Relaxed structures: HfOS

Films of HfOS with (001) faces were cut to different thicknesses. Each has the bulk's composition, and bare surfaces. Indices refer to the conventional cell of the ordered crystal (P213). The in-plane lattice was held at the bulk's, and all atoms relaxed.

The (001) surface of HfOS (P213), 5.6 Å film, relaxed in PBEsol (Quantum ESPRESSO):
12
Lattice="5.6476 0 0 0 5.6476 0 0 0 17.8385" pbc="T T F"
O 0.923 0.921 6.779
S 3.306 5.073 6.957
Hf 4.77 1.233 7.31
O 3.279 2.409 7.994
S 0.469 3.41 8.206
Hf 1.87 1.073 8.514
Hf 3.777 3.897 9.324
S 5.179 0.586 9.632
O 2.368 5.233 9.844
Hf 0.877 4.057 10.528
S 2.342 2.249 10.882
O 4.725 3.745 11.059

The (001) surface of HfOS (P213), 8.4 Å film, relaxed in PBEsol (Quantum ESPRESSO):
18
Lattice="5.6476 0 0 0 5.6476 0 0 0 20.6533" pbc="T T F"
O 0.771 0.583 6.839
S 3.308 5.055 6.986
Hf 4.724 1.347 7.232
S 0.365 3.295 7.943
O 3.159 2.315 8.178
Hf 1.787 0.884 8.477
Hf 3.898 3.861 9.27
S 5.111 0.544 9.677
O 2.276 5.018 9.785
O 5.1 3.453 10.868
S 2.287 2.28 10.976
Hf 1.074 4.61 11.383
Hf 4.611 1.94 12.176
O 0.336 0.508 12.475
S 3.189 5.176 12.71
Hf 1.901 1.477 13.421
S 0.484 3.417 13.667
O 3.595 2.241 13.814

The (001) surface of HfOS (P213), 11.3 Å film, relaxed in PBEsol (Quantum ESPRESSO):
24
Lattice="5.6476 0 0 0 5.6476 0 0 0 23.468" pbc="T T F"
O 0.909 0.661 6.847
S 3.41 5.094 7.026
Hf 4.834 1.359 7.227
O 3.277 2.401 8.04
S 0.45 3.312 8.057
Hf 1.903 1.019 8.495
Hf 3.911 3.859 9.312
S 5.17 0.553 9.719
O 2.347 5.136 9.795
S 2.38 2.391 10.82
O 5.135 3.43 10.981
Hf 1.09 4.672 11.297
Hf 4.558 1.848 12.171
O 0.513 0.607 12.487
S 3.268 5.214 12.648
O 3.3 2.312 13.673
S 0.478 3.377 13.749
Hf 1.737 1.035 14.156
Hf 3.744 3.843 14.973
S 5.198 0.488 15.411
O 2.37 5.224 15.428
Hf 0.814 4.182 16.241
S 2.238 2.271 16.442
O 4.738 3.485 16.621
